NiBNO (Pmc21)

This crystal was modelled from MnBNO (Pmc21) by replacing Mn by Ni.

Structure relaxed by PBEsol in the program VASP. Also run on that structure: r2SCAN (VASP). Relaxed separately: the machine-learned potential MACE-MPA-0.

Computing times, on virtual CPUs of a shared Intel Xeon server
Method | k-points | One run
PBEsol (VASP) | 15×7×10 | not given
r2SCAN (VASP) | 15×7×10 | not given
HSE06 (VASP) | 8×4×5 | not given
MACE-MPA-0 | n/a | under 1 s on 1 CPU
PBEsol+DMFT (w2dynamics) | 16×10×8 | 6.6 min on 8 CPUs
One run is the wall time to compute the 8-atom cell from scratch, at fixed geometry with those k-points, plus any analysis of its bands, orbitals and charges, which differs between methods. DMFT's k-points and times are for primitive cells, which can have fewer atoms, and one run covers its bands and all the iterations of its loop.

A machine-learned potential finds that this structure, once disturbed, distorts and gains at least 62 meV per atom. The properties listed below are for a state with no moment on Ni. The density of states is a broadened average over interpolated bands, and can be 20% or more from the value at the Fermi level itself.

The crystal is orthorhombic (Pmc21). Its primitive cell in POSCAR format:
NiBNO
1.0
2.6262 0 0
0 5.4838 0
0 0 4.2474
B N O Ni
2 2 2 2
Direct
0.5 0.3629 0.5174
0.5 0.6371 0.0174
0 0.2228 0.434
0 0.7772 0.934
0.5 0.3971 0.8642
0.5 0.6029 0.3642
0 0.1062 0.0217
0 0.8938 0.5217

Property | Method and value
Formation energy (eV/atom) | PBEsol gives −0.988
Volume per atom (Å³) | PBEsol gives 7.65, MACE-MPA-0 gives 8.44
Bulk modulus (GPa) | MACE-MPA-0 gives 204
Density of states at E_F (states/eV per atom) | PBEsol gives 0.49, r2SCAN gives 0.41

It has no band gap in PBEsol, and the states at the Fermi level are mainly Ni d. Dynamical mean-field theory (PBEsol+DMFT in w2dynamics; U = 8.9 eV and J = 0.93 eV on Ni d; a static U of 6 eV on N p and 8 eV on O p) describes the paramagnet at 600 K. Such results depend on U and J, and a gap is typically 0.6 eV off. The paramagnet is an insulator, whose states are 47% Ni d just below the gap and 75% just above. It has a gap of about 1.4 eV and unscreened d moments of up to 1.7 μB.

At 0 K, MACE-MPA-0 finds no imaginary vibration in a supercell of 64 atoms.